Computed properties of AgZnNbO4 (C2)

AgZnNbO4 was derived from AgZnVO4 (I-4) by replacing V by Nb, then rearranging the Nb and Zn atoms into a pattern of space group C2.

Method
We optimised the atoms and lattice with plane-wave PBEsol in Quantum ESPRESSO, keeping the symmetry. We then ran the hybrid HSE06 (VASP) on the result. For comparison we relaxed it with the machine-learned potential MACE-MPA-0.

Computing times, on virtual CPUs of a shared Intel Xeon server
Method | k-points | One run
PBEsol (Quantum ESPRESSO) | 4×4×4 | 5.1 min on 16 CPUs
r2SCAN (VASP) | 4×4×4 | not given
TASK (VASP) | 4×4×4 | not given
r2SCANh (VASP) | 2×2×2 | not given
HSE06 (VASP) | 2×2×2 | not given
MACE-MPA-0 | n/a | under 1 s on 1 CPU
One run is the wall time to compute the 21-atom cell from scratch, at fixed geometry with those k-points, plus any analysis of its bands, orbitals and charges, which differs between methods.

An atom moved by 1.5 Å as the cell relaxed, so its bonds may not be those that it was built with. The cell's proportions changed by 123% as it relaxed. The last PBEsol run on this cell left a force of 0.07 eV/Å, so it isn't at rest in the electronic state that this run found.

Properties
Property | PBEsol | HSE06 | MACE-MPA-0
Band gap (eV) | 1.42 | 2.66 | n/a
Formation energy (eV/atom) | −1.693 | n/a | −1.752
Volume per atom (Å³) | 12.29 | n/a | 13.51
Bulk modulus (GPa) | n/a | n/a | 79

In PBEsol the gap is indirect; the valence edge is mainly O p and Ag d; the conduction edge is mainly Nb d.

Stability
At 0 K, MACE-MPA-0 finds no imaginary vibration at the zone centre.

Structure
data_AgZnNbO4
_symmetry_space_group_name_H-M 'C2'
_symmetry_Int_Tables_number 5
_cell_length_a 5.509
_cell_length_b 9.265
_cell_length_c 10.163
_cell_angle_alpha 90
_cell_angle_beta 95.57
_cell_angle_gamma 90
loop_
_atom_site_label
_atom_site_fract_x
_atom_site_fract_y
_atom_site_fract_z
O1 0.4556 0.0997 0.1275
O2 0.3321 0.0558 0.632
O3 0.2033 0.2715 0.3459
O4 0.3209 0.7938 0.1065
O5 0.3362 0.3847 0.1228
O6 0.2299 0.3972 0.6565
Nb1 0 0.756 0
Zn1 0.0401 0.7444 0.3253
Nb2 0.0427 0.4097 0.2212
Zn2 0 0.4315 0.5
Ag1 0.0418 0.083 0.2
Ag2 0 0.0827 0.5